Relaxed structures: V3Si

Biaxial strain was applied to V3Si in the (111) plane. Positive strain is tensile. The atoms and the rest of the lattice relaxed, so that the only stress is the imposed one.

V3Si (Pm-3n), -0.5% biaxial strain in the (111) plane, relaxed in r2SCAN (our DFT code):
{"group": "R-3c", "cell": {"a": 6.582, "c": 8.148}, "sites": [["Si", "6b", 0, 0, 0], ["V", "18e", 0, 0.2482, 0.75]]}

V3Si (Pm-3n), -0.5% biaxial strain in the (111) plane, relaxed in PBEsol (our DFT code):
{"group": "R-3c", "cell": {"a": 6.542, "c": 8.098}, "sites": [["Si", "6b", 0, 0, 0], ["V", "18e", 0, 0.2483, 0.75]]}

V3Si (Pm-3n), +0.5% biaxial strain in the (111) plane, relaxed in r2SCAN (our DFT code):
{"group": "R-3c", "cell": {"a": 6.648, "c": 8.056}, "sites": [["Si", "6b", 0, 0, 0], ["V", "18e", 0, 0.2518, 0.75]]}

V3Si (Pm-3n), +0.5% biaxial strain in the (111) plane, relaxed in PBEsol (our DFT code):
{"group": "R-3c", "cell": {"a": 6.608, "c": 8.009}, "sites": [["Si", "6b", 0, 0, 0], ["V", "18e", 0, 0.2516, 0.75]]}

V3Si (Pm-3n), +1% biaxial strain in the (111) plane, relaxed in r2SCAN (our DFT code):
{"group": "R-3c", "cell": {"a": 6.681, "c": 8.014}, "sites": [["Si", "6b", 0, 0, 0], ["V", "18e", 0, 0.2532, 0.75]]}

V3Si (Pm-3n), +1% biaxial strain in the (111) plane, relaxed in PBEsol (our DFT code):
{"group": "R-3c", "cell": {"a": 6.641, "c": 7.967}, "sites": [["Si", "6b", 0, 0, 0], ["V", "18e", 0, 0.253, 0.75]]}

V3Si (Pm-3n), +1% biaxial strain in the (111) plane, relaxed in LDA (CP2K):
{"group": "R-3c", "cell": {"a": 6.584, "c": 7.905}, "sites": [["Si", "6b", 0, 0, 0], ["V", "18e", 0, 0.2519, 0.75]]}

V3Si (Pm-3n), +1% biaxial strain in the (111) plane, other dimensions held, relaxed in r2SCAN (our DFT code):
{"group": "R-3c", "cell": {"a": 6.681, "c": 8.102}, "sites": [["Si", "6b", 0, 0, 0], ["V", "18e", 0, 0.2518, 0.75]]}

V3Si (Pm-3n), +1% biaxial strain in the (111) plane, other dimensions held, relaxed in PBEsol (our DFT code):
{"group": "R-3c", "cell": {"a": 6.641, "c": 8.053}, "sites": [["Si", "6b", 0, 0, 0], ["V", "18e", 0, 0.2517, 0.75]]}
